Relaxed structures: Ba2OS

In Ba2OS, every Ba atom was replaced by Ca or Sr. Each began in the structure of Ba2OS, and the atoms and the lattice relaxed within its symmetry.

Ba2OS (R-3m), relaxed in r2SCAN (VASP):
{"group": "R-3m", "cell": {"a": 4.204, "c": 20.841}, "sites": [["Ba", "6c", 0, 0, 0.2612], ["O", "3a", 0, 0, 0], ["S", "3b", 0, 0, 0.5]]}

Ba2OS (R-3m), relaxed in LAK (VASP):
{"group": "R-3m", "cell": {"a": 4.248, "c": 21.061}, "sites": [["Ba", "6c", 0, 0, 0.2607], ["O", "3a", 0, 0, 0], ["S", "3b", 0, 0, 0.5]]}

Ba2OS (R-3m), relaxed in HSEsol (VASP):
{"group": "R-3m", "cell": {"a": 4.146, "c": 20.605}, "sites": [["Ba", "6c", 0, 0, 0.2613], ["O", "3a", 0, 0, 0], ["S", "3b", 0, 0, 0.5]]}

Ca2OS (R-3m), relaxed in r2SCAN (VASP):
{"group": "R-3m", "cell": {"a": 3.701, "c": 18.399}, "sites": [["Ca", "6c", 0, 0, 0.2612], ["O", "3a", 0, 0, 0], ["S", "3b", 0, 0, 0.5]]}

Ca2OS (R-3m), relaxed in PBEsol (VASP):
{"group": "R-3m", "cell": {"a": 3.662, "c": 18.263}, "sites": [["Ca", "6c", 0, 0, 0.2612], ["O", "3a", 0, 0, 0], ["S", "3b", 0, 0, 0.5]]}

Ca2OS (R-3m), relaxed in LAK (VASP):
{"group": "R-3m", "cell": {"a": 3.725, "c": 18.479}, "sites": [["Ca", "6c", 0, 0, 0.261], ["O", "3a", 0, 0, 0], ["S", "3b", 0, 0, 0.5]]}

Ca2OS (R-3m), relaxed in HSEsol (VASP):
{"group": "R-3m", "cell": {"a": 3.661, "c": 18.249}, "sites": [["Ca", "6c", 0, 0, 0.2613], ["O", "3a", 0, 0, 0], ["S", "3b", 0, 0, 0.5]]}

Ca2OS (R-3m), relaxed in LDA (SIESTA):
{"group": "R-3m", "cell": {"a": 3.616, "c": 18.047}, "sites": [["Ca", "6c", 0, 0, 0.2617], ["O", "3a", 0, 0, 0], ["S", "3b", 0, 0, 0.5]]}

Sr2OS (R-3m), relaxed in r2SCAN (VASP):
{"group": "R-3m", "cell": {"a": 3.947, "c": 19.6}, "sites": [["O", "3a", 0, 0, 0], ["S", "3b", 0, 0, 0.5], ["Sr", "6c", 0, 0, 0.2608]]}

Sr2OS (R-3m), relaxed in LAK (VASP):
{"group": "R-3m", "cell": {"a": 3.975, "c": 19.728}, "sites": [["O", "3a", 0, 0, 0], ["S", "3b", 0, 0, 0.5], ["Sr", "6c", 0, 0, 0.2605]]}

Sr2OS (R-3m), relaxed in HSEsol (VASP):
{"group": "R-3m", "cell": {"a": 3.899, "c": 19.415}, "sites": [["O", "3a", 0, 0, 0], ["S", "3b", 0, 0, 0.5], ["Sr", "6c", 0, 0, 0.2609]]}

Sr2OS (R-3m), relaxed in LDA (SIESTA):
{"group": "R-3m", "cell": {"a": 3.863, "c": 19.264}, "sites": [["O", "3a", 0, 0, 0], ["S", "3b", 0, 0, 0.5], ["Sr", "6c", 0, 0, 0.2613]]}

Sr2OS (R-3m), held on the lattice of Ba2OS, relaxed in r2SCAN (VASP):
{"group": "R-3m", "cell": {"a": 4.204, "c": 20.841}, "sites": [["O", "3a", 0, 0, 0], ["S", "3b", 0, 0, 0.5], ["Sr", "6c", 0, 0, 0.2591]]}

Sr2OS (R-3m), held on the lattice of Ba2OS, relaxed in PBEsol (VASP):
{"group": "R-3m", "cell": {"a": 4.149, "c": 20.623}, "sites": [["O", "3a", 0, 0, 0], ["S", "3b", 0, 0, 0.5], ["Sr", "6c", 0, 0, 0.2591]]}

Sr2OS (R-3m), held on the lattice of Ba2OS, relaxed in LAK (VASP):
{"group": "R-3m", "cell": {"a": 4.248, "c": 21.062}, "sites": [["O", "3a", 0, 0, 0], ["S", "3b", 0, 0, 0.5], ["Sr", "6c", 0, 0, 0.2586]]}

Sr2OS (R-3m), held on the lattice of Ba2OS, relaxed in HSEsol (VASP):
{"group": "R-3m", "cell": {"a": 4.147, "c": 20.605}, "sites": [["O", "3a", 0, 0, 0], ["S", "3b", 0, 0, 0.5], ["Sr", "6c", 0, 0, 0.2593]]}

Sr2OS (R-3m), held on the lattice of Ba2OS, relaxed in LDA (SIESTA):
{"group": "R-3m", "cell": {"a": 4.124, "c": 20.512}, "sites": [["O", "3a", 0, 0, 0], ["S", "3b", 0, 0, 0.5], ["Sr", "6c", 0, 0, 0.2596]]}
